Relaxed structures: NiCu

One point defect at a time was put into NiCu: Ni vacancy; Cu-on-Ni antisite. The perfect cell has 32 atoms. Its lattice was held, and the atoms relaxed.

A neutral Ni vacancy in NiCu (P4/nmm), 32-atom cell, spin-polarized, relaxed in PBEsol (VASP):
{"group": "I4mm", "cell": {"a": 7.01, "c": 14.088}, "sites": [["Cu", "2a", 0, 0, 0.3117], ["Cu", "2a", 0, 0, 0.8098], ["Cu", "4b", 0, 0.5, 0.3093], ["Cu", "8c", 0.2498, 0.2498, 0.3104], ["Cu", "8d", 0, 0.2474, 0.4422], ["Cu", "8d", 0, 0.2512, 0.9394], ["Ni", "2a", 0, 0, 0.0649], ["Ni", "4b", 0, 0.5, 0.0659], ["Ni", "8c", 0.2497, 0.2497, 0.0661], ["Ni", "8d", 0, 0.2455, 0.6819], ["Ni", "8d", 0, 0.2501, 0.1844]]}

A neutral Cu-on-Ni antisite in NiCu (P4/nmm), 32-atom cell, spin-polarized, relaxed in PBEsol (VASP):
{"group": "I4mm", "cell": {"a": 7.01, "c": 14.088}, "sites": [["Cu", "2a", 0, 0, 0.3107], ["Cu", "2a", 0, 0, 0.5636], ["Cu", "2a", 0, 0, 0.8099], ["Cu", "4b", 0, 0.5, 0.3103], ["Cu", "8c", 0.2499, 0.2499, 0.3104], ["Cu", "8d", 0, 0.2498, 0.9394], ["Cu", "8d", 0, 0.2514, 0.4395], ["Ni", "2a", 0, 0, 0.0653], ["Ni", "4b", 0, 0.5, 0.0657], ["Ni", "8c", 0.2483, 0.2483, 0.0658], ["Ni", "8d", 0, 0.2499, 0.1847], ["Ni", "8d", 0, 0.2509, 0.6849]]}
